Relaxed structures: Mg4ZnO5

In Mg4ZnO5, every Zn atom was replaced by Cd or Hg. Each began in the structure of Mg4ZnO5, and the atoms and the lattice relaxed within its symmetry.

Mg4CdO5 (I4/m), relaxed in r2SCAN (VASP):
{"group": "I4/m", "cell": {"a": 6.84, "c": 4.342}, "sites": [["Cd", "2b", 0, 0, 0.5], ["Mg", "8h", 0.1039, 0.6969, 0], ["O", "2a", 0, 0, 0], ["O", "8h", 0.1126, 0.6823, 0.5]]}

Mg4CdO5 (I4/m), relaxed in PBEsol (VASP):
{"group": "I4/m", "cell": {"a": 6.852, "c": 4.346}, "sites": [["Cd", "2b", 0, 0, 0.5], ["Mg", "8h", 0.1042, 0.697, 0], ["O", "2a", 0, 0, 0], ["O", "8h", 0.1122, 0.6826, 0.5]]}

Mg4HgO5 (I4/m), relaxed in r2SCAN (VASP):
{"group": "I4/m", "cell": {"a": 6.971, "c": 4.314}, "sites": [["Hg", "2b", 0, 0, 0.5], ["Mg", "8h", 0.1083, 0.6932, 0], ["O", "2a", 0, 0, 0], ["O", "8h", 0.1197, 0.6739, 0.5]]}

Mg4CdO5 (I4/m), held on the lattice of Mg4ZnO5, relaxed in r2SCAN (VASP):
{"group": "I4/m", "cell": {"a": 6.663, "c": 4.208}, "sites": [["Cd", "2b", 0, 0, 0.5], ["Mg", "8h", 0.1052, 0.6965, 0], ["O", "2a", 0, 0, 0], ["O", "8h", 0.1128, 0.6811, 0.5]]}

Mg4CdO5 (I4/m), held on the lattice of Mg4ZnO5, relaxed in PBEsol (VASP):
{"group": "I4/m", "cell": {"a": 6.678, "c": 4.221}, "sites": [["Cd", "2b", 0, 0, 0.5], ["Mg", "8h", 0.1054, 0.6967, 0], ["O", "2a", 0, 0, 0], ["O", "8h", 0.1123, 0.6815, 0.5]]}
